Relaxed structures: Co2PtCu8

In Co2PtCu8, every Co atom was replaced by Mn or Fe. Each began in the structure of Co2PtCu8, and the atoms and the lattice relaxed within its symmetry.

Mn2PtCu8 (C2/m), spin-polarized, not the ground state, relaxed in PBEsol (VASP):
{"group": "C2/m", "cell": {"a": 13.082, "b": 3.664, "c": 5.802, "beta": 106.22}, "sites": [["Cu", "4i", 0.043, 0.5, 0.7231], ["Cu", "4i", 0.0911, 0, 0.4587], ["Cu", "4i", 0.1402, 0.5, 0.1853], ["Cu", "4i", 0.1815, 0, 0.906], ["Mn", "4i", 0.2246, 0.5, 0.6439], ["Pt", "2a", 0, 0, 0]]}

Fe2PtCu8 (C2/m), spin-polarized, relaxed in PBEsol (VASP):
{"group": "C2/m", "cell": {"a": 13.158, "b": 3.557, "c": 5.711, "beta": 104.51}, "sites": [["Cu", "4i", 0.0479, 0.5, 0.7208], ["Cu", "4i", 0.0911, 0, 0.4587], ["Cu", "4i", 0.1393, 0.5, 0.1838], ["Cu", "4i", 0.1838, 0, 0.9064], ["Fe", "4i", 0.2295, 0.5, 0.6258], ["Pt", "2a", 0, 0, 0]]}
